LiScAuAl (F-43m)

The starting structure is a calculated one from the Open Quantum Materials Database.

VASP relaxed the cell in r2SCAN, with PBE PAW potentials (Li_sv, Al, Sc_sv, Au), a 520 eV cutoff, Gaussian smearing of 0.02 eV. That geometry also served for the hybrid HSE06 (VASP).

Computing times, on virtual CPUs of a shared Intel Xeon server
Method | k-points | One run
r2SCAN (VASP) | 9×9×9 | not given
MS2 (GPAW) | 9×9×9 | 80 s on 2 CPUs
TASK (GPAW) | 9×9×9 | 49 s on 2 CPUs
SCAN0 (VASP) | 5×5×5 | not given
HSE06 (VASP) | 5×5×5 | not given
One run is the wall time to compute the 4-atom cell from scratch, at fixed geometry with those k-points, plus any analysis of its bands, orbitals and charges, which differs between methods.

A mobility here is the drift mobility that phonons alone allow, with no impurities, defects or alloy disorder; a Hall mobility can be 0.6 to 2 times that. It is from the Boltzmann equation at the r2SCAN geometry, with bands fitted to a separate HSE06 run and spin–orbit coupling added. The phonons and couplings are PBEsol's, as the program for them takes no meta-GGA. The phonons are adjusted to match the speeds of sound and zone-centre vibrations of r2SCAN (VASP), and PBEsol's permittivity is lowered by a rule tuned to measured ones. In tests with r2SCAN the mobility was 0.7 to 1.2 times the highest measured one for the purest crystals (Si, Ge, GaAs and InP). Across 33 crystals this ratio was typically 1.3, as it was with PBEsol, and between 0.8 and 5 in four cases out of five. A change of under about 10% can be numerical.

The crystal is cubic (F-43m). Its primitive cell in extended XYZ format, in Å:
4
Lattice="0 3.2005 3.2005 3.2005 0 3.2005 3.2005 3.2005 0" pbc="T T T"
Li 0 0 0
Al 1.6 1.6 1.6
Sc 4.801 4.801 4.801
Au 3.2 3.2 3.2

Band gap (eV): r2SCAN gives 0.53, HSE06 gives 0.64
Formation energy (eV/atom): r2SCAN gives −0.720
Volume per atom (Å³): r2SCAN gives 16.39
Electron mobility at 300 K (mean over directions), in cm²/(V s): r2SCAN gives 92

In r2SCAN the gap is indirect; the valence edge is mainly Sc d and Au p; the conduction edge is mainly Sc d and Au d. SCAN0 typically makes a semiconductor's gap 0.7 eV too wide. The hybrid SCAN0 in the program VASP disagrees on the band gap, giving 1.34 eV. RPA@r2SCAN in the program VASP has no result, as it didn't converge within the allowed steps.

At 0 K, r2SCAN finds no imaginary vibration at the zone centre.